Relaxed structures: Pd5SnP

In Pd5SnP, one Sn atom in 4 was replaced by Ge, In or Sb. All runs used one cell of 28 atoms, in which the atoms and the lattice relaxed.

Pd5SnP (P4/mmm), relaxed in r2SCAN+SOC:
{"group": "P4/mmm", "cell": {"a": 3.961, "c": 6.959}, "sites": [["P", "1b", 0, 0, 0.5], ["Pd", "1a", 0, 0, 0], ["Pd", "4i", 0, 0.5, 0.2987], ["Sn", "1c", 0.5, 0.5, 0]]}

Pd5SnP (P4/mmm), relaxed in HSE06:
{"group": "P4/mmm", "cell": {"a": 3.94, "c": 6.983}, "sites": [["P", "1b", 0, 0, 0.5], ["Pd", "1a", 0, 0, 0], ["Pd", "4i", 0, 0.5, 0.3005], ["Sn", "1c", 0.5, 0.5, 0]]}

Ge substituting for Sn in Pd5SnP (P4/mmm), 1 in 4, relaxed in r2SCAN:
{"group": "I4/mmm", "cell": {"a": 7.879, "c": 13.926}, "sites": [["Ge", "2b", 0, 0, 0.5], ["P", "8f", 0.25, 0.25, 0.25], ["Pd", "8h", 0.2384, 0.2384, 0.5], ["Pd", "16n", 0, 0.2488, 0.3488], ["Pd", "16n", 0, 0.25, 0.1469], ["Sn", "2a", 0, 0, 0], ["Sn", "4c", 0, 0.5, 0]]}

Ge substituting for Sn in Pd5SnP (P4/mmm), 1 in 4, relaxed in PBEsol:
{"group": "I4/mmm", "cell": {"a": 7.823, "c": 13.835}, "sites": [["Ge", "2b", 0, 0, 0.5], ["P", "8f", 0.25, 0.25, 0.25], ["Pd", "8h", 0.2391, 0.2391, 0.5], ["Pd", "16n", 0, 0.2487, 0.3491], ["Pd", "16n", 0, 0.25, 0.1472], ["Sn", "2a", 0, 0, 0], ["Sn", "4c", 0, 0.5, 0]]}

Ge substituting for Sn in Pd5SnP (P4/mmm), 1 in 4, relaxed in r2SCAN+SOC:
{"group": "I4/mmm", "cell": {"a": 7.883, "c": 13.911}, "sites": [["Ge", "2b", 0, 0, 0.5], ["P", "8f", 0.25, 0.25, 0.25], ["Pd", "8h", 0.2385, 0.2385, 0.5], ["Pd", "16n", 0, 0.2488, 0.3489], ["Pd", "16n", 0, 0.2501, 0.1468], ["Sn", "2a", 0, 0, 0], ["Sn", "4c", 0, 0.5, 0]]}

Ge substituting for Sn in Pd5SnP (P4/mmm), 1 in 4, relaxed in HSE06:
{"group": "I4/mmm", "cell": {"a": 7.843, "c": 13.957}, "sites": [["Ge", "2b", 0, 0, 0.5], ["P", "8f", 0.25, 0.25, 0.25], ["Pd", "8h", 0.2369, 0.2369, 0.5], ["Pd", "16n", 0, 0.2493, 0.3476], ["Pd", "16n", 0, 0.2498, 0.1473], ["Sn", "2a", 0, 0, 0], ["Sn", "4c", 0, 0.5, 0]]}

In substituting for Sn in Pd5SnP (P4/mmm), 1 in 4, relaxed in r2SCAN:
{"group": "I4/mmm", "cell": {"a": 7.911, "c": 13.927}, "sites": [["In", "2b", 0, 0, 0.5], ["P", "8f", 0.25, 0.25, 0.25], ["Pd", "8h", 0.2488, 0.2488, 0], ["Pd", "16n", 0, 0.2497, 0.1495], ["Pd", "16n", 0, 0.2506, 0.3508], ["Sn", "2a", 0, 0, 0], ["Sn", "4c", 0, 0.5, 0]]}

In substituting for Sn in Pd5SnP (P4/mmm), 1 in 4, relaxed in PBEsol:
{"group": "I4/mmm", "cell": {"a": 7.856, "c": 13.832}, "sites": [["In", "2b", 0, 0, 0.5], ["P", "8f", 0.25, 0.25, 0.25], ["Pd", "8h", 0.2488, 0.2488, 0], ["Pd", "16n", 0, 0.2497, 0.1496], ["Pd", "16n", 0, 0.2506, 0.3508], ["Sn", "2a", 0, 0, 0], ["Sn", "4c", 0, 0.5, 0]]}

In substituting for Sn in Pd5SnP (P4/mmm), 1 in 4, relaxed in r2SCAN+SOC:
{"group": "I4/mmm", "cell": {"a": 7.913, "c": 13.921}, "sites": [["In", "2b", 0, 0, 0.5], ["P", "8f", 0.25, 0.25, 0.25], ["Pd", "8h", 0.2488, 0.2488, 0], ["Pd", "16n", 0, 0.2497, 0.1495], ["Pd", "16n", 0, 0.2506, 0.3509], ["Sn", "2a", 0, 0, 0], ["Sn", "4c", 0, 0.5, 0]]}

In substituting for Sn in Pd5SnP (P4/mmm), 1 in 4, relaxed in HSE06:
{"group": "I4/mmm", "cell": {"a": 7.882, "c": 13.942}, "sites": [["In", "2a", 0, 0, 0], ["P", "8f", 0.25, 0.25, 0.25], ["Pd", "8h", 0.2482, 0.2482, 0.5], ["Pd", "16n", 0, 0.2496, 0.3497], ["Pd", "16n", 0, 0.2508, 0.1499], ["Sn", "2b", 0, 0, 0.5], ["Sn", "4c", 0, 0.5, 0]]}

Sb substituting for Sn in Pd5SnP (P4/mmm), 1 in 4, relaxed in r2SCAN:
{"group": "I4/mmm", "cell": {"a": 7.919, "c": 13.968}, "sites": [["P", "8f", 0.25, 0.25, 0.25], ["Pd", "8h", 0.2489, 0.2489, 0], ["Pd", "16n", 0, 0.2496, 0.3502], ["Pd", "16n", 0, 0.2502, 0.1496], ["Sb", "2b", 0, 0, 0.5], ["Sn", "2a", 0, 0, 0], ["Sn", "4c", 0, 0.5, 0]]}

Sb substituting for Sn in Pd5SnP (P4/mmm), 1 in 4, relaxed in PBEsol:
{"group": "I4/mmm", "cell": {"a": 7.858, "c": 13.883}, "sites": [["P", "8f", 0.25, 0.25, 0.25], ["Pd", "8h", 0.2494, 0.2494, 0], ["Pd", "16n", 0, 0.2497, 0.3502], ["Pd", "16n", 0, 0.2502, 0.1496], ["Sb", "2b", 0, 0, 0.5], ["Sn", "2a", 0, 0, 0], ["Sn", "4c", 0, 0.5, 0]]}

Sb substituting for Sn in Pd5SnP (P4/mmm), 1 in 4, relaxed in r2SCAN+SOC:
{"group": "I4/mmm", "cell": {"a": 7.922, "c": 13.956}, "sites": [["P", "8f", 0.25, 0.25, 0.25], ["Pd", "8h", 0.249, 0.249, 0], ["Pd", "16n", 0, 0.2497, 0.3502], ["Pd", "16n", 0, 0.2502, 0.1496], ["Sb", "2b", 0, 0, 0.5], ["Sn", "2a", 0, 0, 0], ["Sn", "4c", 0, 0.5, 0]]}

Sb substituting for Sn in Pd5SnP (P4/mmm), 1 in 4, relaxed in HSE06:
{"group": "I4/mmm", "cell": {"a": 7.879, "c": 14.001}, "sites": [["P", "8f", 0.25, 0.25, 0.25], ["Pd", "8h", 0.2488, 0.2488, 0.5], ["Pd", "16n", 0, 0.2492, 0.1504], ["Pd", "16n", 0, 0.2505, 0.3495], ["Sb", "2a", 0, 0, 0], ["Sn", "2b", 0, 0, 0.5], ["Sn", "4c", 0, 0.5, 0]]}
